Relaxed structures: YCuO2

In YCuO2, a fraction x of the Y atoms was replaced by La. Every composition used one cell of 12 atoms with 3 of these sites, and the atoms and the lattice relaxed.

LaY2Cu3O6 (C2/m), relaxed in HSE06 (VASP):
{"group": "C2/m", "cell": {"a": 6.275, "b": 10.866, "c": 6.076, "beta": 110.12}, "sites": [["Cu", "2d", 0, 0.5, 0.5], ["Cu", "4h", 0, 0.1754, 0.5], ["La", "2a", 0, 0, 0], ["O", "4i", 0.0903, 0.5, 0.8188], ["O", "8j", 0.1144, 0.1748, 0.8191], ["Y", "4g", 0, 0.3334, 0]]}

LaY2Cu3O6 (C2/m), relaxed in PBEsol (VASP):
{"group": "C2/m", "cell": {"a": 6.254, "b": 10.832, "c": 6.006, "beta": 110.2}, "sites": [["Cu", "2d", 0, 0.5, 0.5], ["Cu", "4h", 0, 0.1758, 0.5], ["La", "2a", 0, 0, 0], ["O", "4i", 0.0908, 0.5, 0.8193], ["O", "8j", 0.1148, 0.1748, 0.8196], ["Y", "4g", 0, 0.3334, 0]]}

La2YCu3O6 (C2/m), relaxed in HSE06 (VASP):
{"group": "C2/m", "cell": {"a": 6.45, "b": 11.172, "c": 6.094, "beta": 110.71}, "sites": [["Cu", "2c", 0, 0, 0.5], ["Cu", "4h", 0, 0.3425, 0.5], ["La", "4g", 0, 0.1668, 0], ["O", "4i", 0.1215, 0, 0.8184], ["O", "8j", 0.0983, 0.3415, 0.8187], ["Y", "2b", 0, 0.5, 0]]}

LaCuO2 (C2/m), relaxed in PBEsol (VASP):
{"group": "C2/m", "cell": {"a": 6.615, "b": 3.819, "c": 6.02, "beta": 111.47}, "sites": [["Cu", "2d", 0, 0.5, 0.5], ["La", "2a", 0, 0, 0], ["O", "4i", 0.1068, 0.5, 0.8204]]}
